Nb6Ni16Ge6Si (Fm-3m)

The starting structure is that of Nb6Co16Si7 (Fm-3m), with Co replaced by Ni, and the Si on one of its sites replaced by Ge.

Method
VASP relaxed the atoms and the lattice in PBE, with PBE PAW potentials (Si, Ni_pv, Ge_d, Nb_pv), a 520 eV cutoff, Gaussian smearing of 0.1 eV and 4×4×4 k-points along the computed cell's own vectors. The spins are collinear and spin–orbit coupling is left out, so no moment has an orbital part. An atom's moment is the part within a sphere round it, so the atoms' moments needn't add up to the cell's.

Computing times, on virtual CPUs of a shared server
Method | k-points | Work | Runs | Total CPU time
PBE (VASP) | 4×4×4 | 1 cell of 29 atoms, relaxed | 2 | 96 min
A total includes any relaxation, mostly from another method's geometry, and further runs for band edges, spin states, other properties or references, whose cells and meshes can differ.

The PBE formation energy is against the pure elements, each relaxed by the same method, and has no fitted corrections. In a test on known compounds, such values lay typically 0.05 eV per atom from measured enthalpies, and over 0.18 in one case of ten. It doesn't show whether the crystal is stable against other compounds.

Structure
The crystal is cubic, Fm-3m (No. 225), with a = 11.426 Å. These and the sites are of the conventional cell, and the computed one has 29 atoms.

Element | Site | Position | Spin moment in PBE (μB)
Si | 4b | 0, 0, 1/2 | 0.00
Ni | 32f | 0.1679, 0.1679, 0.1679 | 0.00
Ni | 32f | 0.1151, 0.1151, 0.3849 | 0.00
Ge | 24d | 0, 1/4, 1/4 | 0.00
Nb | 24e | 0, 0, 0.2026 | 0.00

Results
Net spin moment of the 29-atom cell: PBE gives 0.00 μB
Formation energy: PBE gives −0.410 eV/atom
Volume: PBE gives 12.86 Å³ per atom

In PBE the state given has no atom with a moment of 0.1 μB or more, and no gap or one of under 0.1 eV. Its spins started with sizes of 1.5 μB on Ni. The crystal was relaxed from a start with parallel spins. No antiparallel start was tried, and one might keep its moments. The relaxation kept the symmetry of the atoms and their starting spins. Any distortions of under 0.02 Å were then averaged out.